Relaxed structures: SiS2

Biaxial strain was applied to SiS2 in the (100) plane. Positive strain is tensile. The atoms and the rest of the lattice relaxed, so that the only stress is the imposed one.

SiS2 (I-42d), relaxed in SG4 (VASP):
{"group": "I-42d", "cell": {"a": 5.51, "c": 8.539}, "sites": [["S", "8d", 0.2242, 0.75, 0.125], ["Si", "4a", 0, 0, 0]]}

SiS2 (I-42d), -1.6% biaxial strain in the (100) plane, relaxed in r2SCAN (VASP):
{"group": "I2_12_12_1", "cell": {"a": 5.455, "b": 5.585, "c": 8.555}, "sites": [["S", "4a", 0.2232, 0.5, 0.75], ["S", "4b", 0.25, 0.0305, 0.5], ["Si", "4c", 0, 0.25, 0.6263]]}

SiS2 (I-42d), -1.6% biaxial strain in the (100) plane, relaxed in PBEsol (Quantum ESPRESSO):
{"group": "I2_12_12_1", "cell": {"a": 5.411, "b": 5.537, "c": 8.468}, "sites": [["S", "4a", 0.2309, 0.5, 0.75], ["S", "4b", 0.25, 0.0229, 0.5], ["Si", "4c", 0, 0.25, 0.6263]]}

SiS2 (I-42d), -1.6% biaxial strain in the (100) plane, relaxed in SG4 (VASP):
{"group": "I2_12_12_1", "cell": {"a": 5.422, "b": 5.542, "c": 8.402}, "sites": [["S", "4a", 0.2299, 0.5, 0.75], ["S", "4b", 0.25, 0.0237, 0.5], ["Si", "4c", 0, 0.25, 0.6263]]}

SiS2 (I-42d), -0.8% biaxial strain in the (100) plane, relaxed in r2SCAN (VASP):
{"group": "I2_12_12_1", "cell": {"a": 5.5, "b": 5.565, "c": 8.625}, "sites": [["S", "4a", 0.2205, 0.5, 0.75], ["S", "4b", 0.25, 0.0313, 0.5], ["Si", "4c", 0, 0.25, 0.6256]]}

SiS2 (I-42d), -0.8% biaxial strain in the (100) plane, relaxed in PBEsol (Quantum ESPRESSO):
{"group": "I2_12_12_1", "cell": {"a": 5.455, "b": 5.518, "c": 8.537}, "sites": [["S", "4a", 0.2281, 0.5, 0.75], ["S", "4b", 0.25, 0.0238, 0.5], ["Si", "4c", 0, 0.25, 0.6256]]}

SiS2 (I-42d), -0.8% biaxial strain in the (100) plane, relaxed in SG4 (VASP):
{"group": "I2_12_12_1", "cell": {"a": 5.466, "b": 5.526, "c": 8.47}, "sites": [["S", "4a", 0.2271, 0.5, 0.75], ["S", "4b", 0.25, 0.0247, 0.5], ["Si", "4c", 0, 0.25, 0.6256]]}

SiS2 (I-42d), +0.8% biaxial strain in the (100) plane, relaxed in r2SCAN (VASP):
{"group": "I2_12_12_1", "cell": {"a": 5.524, "b": 5.589, "c": 8.764}, "sites": [["S", "4a", 0.217, 0, 0.75], ["S", "4b", 0.25, 0.4653, 0.5], ["Si", "4c", 0, 0.25, 0.6256]]}

SiS2 (I-42d), +0.8% biaxial strain in the (100) plane, relaxed in PBEsol (Quantum ESPRESSO):
{"group": "I2_12_12_1", "cell": {"a": 5.48, "b": 5.543, "c": 8.675}, "sites": [["S", "4a", 0.2244, 0, 0.75], ["S", "4b", 0.25, 0.4726, 0.5], ["Si", "4c", 0, 0.25, 0.6256]]}

SiS2 (I-42d), +0.8% biaxial strain in the (100) plane, relaxed in SG4 (VASP):
{"group": "I2_12_12_1", "cell": {"a": 5.495, "b": 5.554, "c": 8.607}, "sites": [["S", "4a", 0.223, 0, 0.75], ["S", "4b", 0.25, 0.4713, 0.5], ["Si", "4c", 0, 0.25, 0.6256]]}

SiS2 (I-42d), +1.6% biaxial strain in the (100) plane, relaxed in r2SCAN (VASP):
{"group": "I2_12_12_1", "cell": {"a": 5.504, "b": 5.633, "c": 8.834}, "sites": [["S", "4a", 0.216, 0, 0.75], ["S", "4b", 0.25, 0.4627, 0.5], ["Si", "4c", 0, 0.25, 0.6262]]}

SiS2 (I-42d), +1.6% biaxial strain in the (100) plane, relaxed in PBEsol (Quantum ESPRESSO):
{"group": "I2_12_12_1", "cell": {"a": 5.462, "b": 5.587, "c": 8.744}, "sites": [["S", "4a", 0.2234, 0, 0.75], ["S", "4b", 0.25, 0.4699, 0.5], ["Si", "4c", 0, 0.25, 0.6262]]}

SiS2 (I-42d), +1.6% biaxial strain in the (100) plane, relaxed in SG4 (VASP):
{"group": "I2_12_12_1", "cell": {"a": 5.479, "b": 5.598, "c": 8.675}, "sites": [["S", "4a", 0.2218, 0, 0.75], ["S", "4b", 0.25, 0.4685, 0.5], ["Si", "4c", 0, 0.25, 0.6262]]}

SiS2 (I-42d), +1.6% biaxial strain in the (100) plane, other dimensions held, relaxed in r2SCAN (VASP):
{"group": "I2_12_12_1", "cell": {"a": 5.544, "b": 5.633, "c": 8.834}, "sites": [["S", "4a", 0.2141, 0, 0.75], ["S", "4b", 0.25, 0.4618, 0.5], ["Si", "4c", 0, 0.25, 0.6258]]}

SiS2 (I-42d), +1.6% biaxial strain in the (100) plane, other dimensions held, relaxed in PBEsol (Quantum ESPRESSO):
{"group": "I2_12_12_1", "cell": {"a": 5.499, "b": 5.587, "c": 8.744}, "sites": [["S", "4a", 0.2214, 0, 0.75], ["S", "4b", 0.25, 0.469, 0.5], ["Si", "4c", 0, 0.25, 0.6258]]}

SiS2 (I-42d), +1.6% biaxial strain in the (100) plane, other dimensions held, relaxed in SG4 (VASP):
{"group": "I2_12_12_1", "cell": {"a": 5.51, "b": 5.598, "c": 8.675}, "sites": [["S", "4a", 0.2202, 0, 0.75], ["S", "4b", 0.25, 0.4677, 0.5], ["Si", "4c", 0, 0.25, 0.6259]]}
